Relaxed structures: Fe2CoNiB2

In Fe2CoNiB2, every Ni atom was replaced by Pd or Pt. Each began in the structure of Fe2CoNiB2, and the atoms and the lattice relaxed within its symmetry.

Fe2CoPdB2 (Cm), held on the lattice of Fe2CoNiB2, spin-polarized, relaxed in PBEsol (VASP):
{"group": "Cm", "cell": {"a": 7.034, "b": 4.159, "c": 4.977, "beta": 134.93}, "sites": [["B", "4b", 0.0074, 0.2377, 0.0029], ["Co", "2a", 0.3339, 0.5, 0.1658], ["Fe", "2a", 0.1641, 0, 0.8262], ["Fe", "2a", 0.3347, 0, 0.514], ["Pd", "2a", 0.1526, 0.5, 0.488]]}
